Crystal record: Nb2Co2CuAg (Pmma)

This crystal was modelled from TiCoCu (Imma; itself made from TaCo2 by substitution) by replacing Ti by Nb, then making a 1 + 1 superlattice of Cu and Ag (010) planes ({110} on the underlying cubic axes).

How was it computed?
Structure relaxed by PBEsol in a DFT program. Also run on that structure: r2SCAN. Relaxed separately: the machine-learned potential PET-OMat-S.

Computing times, on virtual CPUs of a shared Intel Xeon (Granite Rapids) server
Method | k-points | One run
PBEsol | 7×7×5 | 61 s on 12 CPUs
r2SCAN | 7×7×5 | 2.7 min on 4 CPUs
PET-OMat-S | n/a | under 1 s on 1 CPU
One run is the wall time to compute the 12-atom cell from scratch, at fixed geometry with those k-points, plus any analysis of its bands, orbitals and charges, which differs between methods.

A machine-learned potential finds that this structure, once disturbed, distorts and gains at least 9 meV per atom. The density of states is a broadened average over interpolated bands, and can be 20% or more from the value at the Fermi level itself. The spins were started parallel, and another order may lie lower. The k-mesh alone can make changes of about 3% in the density of states, so its trend here is hardly resolved.

Where are the atoms?
Orthorhombic, Pmma (No. 51), with a = 4.982 Å, b = 4.896 Å, c = 6.788 Å
Nb 2f (1/4, 1/2, 0.096), 2e (1/4, 0, 0.366)
Co 4k (3/4, 0.244, 0.238)
Ag 2d (0, 1/2, 1/2)
Cu 2a (0, 0, 0)

What is known of its stability?
At 0 K, PET-OMat-S finds it unstable, with imaginary vibration at the zone centre (down to 51i cm⁻¹). In PBEsol it is unstable against its elements.

What does the calculation predict?
Property | PBEsol | PET-OMat-S | r2SCAN
Formation energy (eV/atom) | 0.188 | 0.198 | n/a
Spin moment per atom (μB) | 0.17 | n/a | 0.67
Volume per atom (Å³) | 13.80 | 14.43 | n/a
Density of states within 0.4 eV of E_F (states/eV per atom) | 1.30 | n/a | 0.95

It has no band gap in PBEsol, and the states at the Fermi level are mainly Nb d and Co d.